Relaxed structures: SrNiCuSi

In SrNiCuSi, every Sr atom was replaced by Ca, Ba or La. Each began in the structure of SrNiCuSi, and the atoms and the lattice relaxed within its symmetry.

SrNiCuSi (P63mc), relaxed in PBEsol (our DFT code):
{"group": "P6_3mc", "cell": {"a": 4.043, "c": 10.448}, "sites": [["Cu", "2b", "1/3", "2/3", 0.7151], ["Ni", "2b", "1/3", "2/3", 0.2841], ["Si", "2a", 0, 0, 0.2632], ["Sr", "2b", "1/3", "2/3", 0.0002]]}

SrNiCuSi (P63mc), relaxed in WC (SIESTA):
{"group": "P6_3mc", "cell": {"a": 4.054, "c": 10.407}, "sites": [["Cu", "2b", "1/3", "2/3", 0.713], ["Ni", "2b", "1/3", "2/3", 0.285], ["Si", "2a", 0, 0, 0.2644], ["Sr", "2b", "1/3", "2/3", 0.0003]]}

CaNiCuSi (P63mc), relaxed in PBEsol (our DFT code):
{"group": "P6_3mc", "cell": {"a": 3.998, "c": 9.766}, "sites": [["Ca", "2b", "1/3", "2/3", 0.9993], ["Cu", "2b", "1/3", "2/3", 0.7068], ["Ni", "2b", "1/3", "2/3", 0.2898], ["Si", "2a", 0, 0, 0.2667]]}

CaNiCuSi (P63mc), relaxed in WC (SIESTA):
{"group": "P6_3mc", "cell": {"a": 4.011, "c": 9.734}, "sites": [["Ca", "2b", "1/3", "2/3", 0.9996], ["Cu", "2b", "1/3", "2/3", 0.7051], ["Ni", "2b", "1/3", "2/3", 0.2907], ["Si", "2a", 0, 0, 0.2672]]}

BaNiCuSi (P63mc), relaxed in PBEsol (our DFT code):
{"group": "P6_3mc", "cell": {"a": 4.069, "c": 11.087}, "sites": [["Ba", "2b", "1/3", "2/3", 0.0006], ["Cu", "2b", "1/3", "2/3", 0.7197], ["Ni", "2b", "1/3", "2/3", 0.2812], ["Si", "2a", 0, 0, 0.2612]]}

BaNiCuSi (P63mc), relaxed in WC (SIESTA):
{"group": "P6_3mc", "cell": {"a": 4.082, "c": 11.045}, "sites": [["Ba", "2b", "1/3", "2/3", 0.0005], ["Cu", "2b", "1/3", "2/3", 0.7174], ["Ni", "2b", "1/3", "2/3", 0.2819], ["Si", "2a", 0, 0, 0.2627]]}

LaNiCuSi (P63mc), relaxed in PBEsol (our DFT code):
{"group": "P6_3mc", "cell": {"a": 4.039, "c": 9.964}, "sites": [["Cu", "2b", "1/3", "2/3", 0.7058], ["La", "2b", "1/3", "2/3", 0.0011], ["Ni", "2b", "1/3", "2/3", 0.2907], ["Si", "2a", 0, 0, 0.265]]}

LaNiCuSi (P63mc), relaxed in WC (SIESTA):
{"group": "P6_3mc", "cell": {"a": 4.056, "c": 9.947}, "sites": [["Cu", "2b", "1/3", "2/3", 0.7043], ["La", "2b", "1/3", "2/3", 0.0009], ["Ni", "2b", "1/3", "2/3", 0.2927], ["Si", "2a", 0, 0, 0.2648]]}

LaNiCuSi (P63mc), held on the lattice of SrNiCuSi, relaxed in r2SCAN (our DFT code):
{"group": "P6_3mc", "cell": {"a": 4.063, "c": 10.558}, "sites": [["Cu", "2b", "1/3", "2/3", 0.7092], ["La", "2b", "1/3", "2/3", 0.9997], ["Ni", "2b", "1/3", "2/3", 0.2862], ["Si", "2a", 0, 0, 0.2675]]}

LaNiCuSi (P63mc), held on the lattice of SrNiCuSi, relaxed in PBEsol (our DFT code):
{"group": "P6_3mc", "cell": {"a": 4.043, "c": 10.448}, "sites": [["Cu", "2b", "1/3", "2/3", 0.7078], ["La", "2b", "1/3", "2/3", 0.9998], ["Ni", "2b", "1/3", "2/3", 0.2873], ["Si", "2a", 0, 0, 0.2677]]}

LaNiCuSi (P63mc), held on the lattice of SrNiCuSi, relaxed in WC (SIESTA):
{"group": "P6_3mc", "cell": {"a": 4.054, "c": 10.406}, "sites": [["Cu", "2b", "1/3", "2/3", 0.7059], ["La", "2b", "1/3", "2/3", 0.9996], ["Ni", "2b", "1/3", "2/3", 0.2896], ["Si", "2a", 0, 0, 0.2675]]}
